Computed properties of CdPO2F (P21/m)

This crystal was built from CdSbO2F (P21/m) by replacing Sb by P.

How was it computed?
HSE06+D3: hybrid DFT (VASP), gave the structure
r2SCAN+D3(BJ): meta-GGA DFT (VASP), relaxed for itself
SevenNet-0+D3(BJ): machine-learned potential, relaxed for itself

Computing times, on virtual CPUs of a shared Intel Xeon server
Method | k-points | One run
HSE06+D3 (VASP) | 3×4×3 | 3.1 min on 16 CPUs
r2SCAN+D3(BJ) (VASP) | 5×6×4 | 4.2 min on 2 CPUs
MVS (VASP) | 5×6×4 | 7.6 min on 1 CPU
DD-r2SCANH (VASP) | 3×4×2 | 2.5 min on 8 CPUs
HSE06+BSE (VASP) | 6×8×5 | 44 min on 16 CPUs
SevenNet-0+D3(BJ) | n/a | under 1 s on 1 CPU
One run is the wall time to compute the 10-atom cell from scratch, at fixed geometry with those k-points, plus any analysis of its bands, orbitals and charges, which differs between methods. One run of DD-r2SCANH (VASP) leaves out the run for its permittivity. Semilocal runs correct the energies, forces and stresses of HSE06+D3 (VASP) for a coarse k-mesh, and a single run's time leaves them out. The time of a method with +BSE in its name includes its semilocal bands and screening, but not the run whose gap it borrows.

The cell's proportions changed by 26% as it relaxed. A machine-learned potential finds that this structure, once disturbed, distorts and gains at least 71 meV per atom. The formation energy's elemental references include orthorhombic P. HSE06+D3 (VASP): In tests on layered crystals, this functional mostly had a layer's own lattice within 1%, but put the layers 2 to 3% too far apart. The HSE06+D3 k-mesh is coarse, which can put its gap about 0.05 eV off.

Where are the atoms?
The crystal is monoclinic (P21/m). Its primitive cell in POSCAR format:
CdPO2F
1.0
0 5.8243 0.3457
3.7683 0 0
0 -1.4414 -6.5972
O F Cd P
4 2 2 2
Direct
0.9372 0.75 0.0543
0.0628 0.25 0.9457
0.992 0.75 0.6827
0.008 0.25 0.3173
0.5697 0.75 0.3731
0.4303 0.25 0.6269
0.2336 0.75 0.4626
0.7664 0.25 0.5374
0.1387 0.75 0.9205
0.8613 0.25 0.0795

What is known of its stability?
At 0 K, SevenNet-0+D3(BJ) finds it unstable, with imaginary vibration at the zone centre (down to 452i cm⁻¹).

What does the calculation predict?
Band gap (eV): HSE06+D3 gives 2.89, r2SCAN+D3(BJ) gives 2.11
Formation energy (eV/atom): r2SCAN+D3(BJ) gives −1.765, SevenNet-0+D3(BJ) gives −1.581
Volume per atom (Å³): HSE06+D3 gives 14.29, r2SCAN+D3(BJ) gives 14.06, SevenNet-0+D3(BJ) gives 14.73
Harmonic-mean electron mass (m_e): r2SCAN+D3(BJ) gives 1.238

In HSE06+D3 the valence edge is mainly O p and P p. The hybrid DD-r2SCANH in the program VASP disagrees on the band gap, giving 3.94 eV. Excitons were added by the Bethe-Salpeter equation (HSE06+BSE, in VASP), on r2SCAN bands moved rigidly to the gap of HSE06+D3. In tests, such excitons' binding energies lay 10 to 90% above those of published calculations. The ions are held still. In a polar crystal their screening weakens the real binding, at times severalfold if it is well under 1 eV. HSE06's gap is often 1 to 3 eV too narrow in a wide-gap crystal, and about 1 eV in a thin film, which puts the excitons too low by as much, and an index up to 15% too high. In HSE06+BSE, the lowest direct exciton's binding energy is 0.62 eV and the lowest bright exciton's energy is 2.39 eV. The binding energy counts from the smallest direct gap, and that exciton is dark or weak.